Relaxed structures: TaRuIrCo

In TaRuIrCo, every Ir atom was replaced by Al, Ni, Rh or Ag. Each began in the structure of TaRuIrCo, and the atoms and the lattice relaxed within its symmetry.

TaRuIrCo (Pmmm), relaxed in PBEsol (Quantum ESPRESSO):
{"group": "Pmmm", "cell": {"a": 3.761, "b": 3.772, "c": 3.823}, "sites": [["Co", "1g", 0, 0.5, 0.5], ["Ir", "1d", 0.5, 0, 0.5], ["Ru", "1f", 0.5, 0.5, 0], ["Ta", "1a", 0, 0, 0]]}

TaRuNiCo (Pmmm), spin-polarized, relaxed in LDA (VASP):
{"group": "Pmmm", "cell": {"a": 3.626, "b": 3.689, "c": 3.701}, "sites": [["Co", "1f", 0.5, 0.5, 0], ["Ni", "1g", 0, 0.5, 0.5], ["Ru", "1d", 0.5, 0, 0.5], ["Ta", "1a", 0, 0, 0]]}

TaRuRhCo (Pmmm), relaxed in LDA (VASP):
{"group": "Pmmm", "cell": {"a": 3.719, "b": 3.745, "c": 3.787}, "sites": [["Co", "1g", 0, 0.5, 0.5], ["Rh", "1d", 0.5, 0, 0.5], ["Ru", "1f", 0.5, 0.5, 0], ["Ta", "1a", 0, 0, 0]]}

TaRuAgCo (Pmmm), spin-polarized, relaxed in LDA (VASP):
{"group": "Pmmm", "cell": {"a": 3.536, "b": 3.879, "c": 4.018}, "sites": [["Ag", "1g", 0, 0.5, 0.5], ["Co", "1d", 0.5, 0, 0.5], ["Ru", "1f", 0.5, 0.5, 0], ["Ta", "1a", 0, 0, 0]]}

TaRuAlCo (Pmmm), held on the lattice of TaRuIrCo, spin-polarized, relaxed in PBEsol (Quantum ESPRESSO):
{"group": "Pmmm", "cell": {"a": 3.761, "b": 3.772, "c": 3.823}, "sites": [["Al", "1d", 0.5, 0, 0.5], ["Co", "1g", 0, 0.5, 0.5], ["Ru", "1f", 0.5, 0.5, 0], ["Ta", "1a", 0, 0, 0]]}

TaRuAlCo (Pmmm), held on the lattice of TaRuIrCo, spin-polarized, relaxed in LDA (VASP):
{"group": "Pmmm", "cell": {"a": 3.748, "b": 3.752, "c": 3.807}, "sites": [["Al", "1d", 0.5, 0, 0.5], ["Co", "1g", 0, 0.5, 0.5], ["Ru", "1f", 0.5, 0.5, 0], ["Ta", "1a", 0, 0, 0]]}
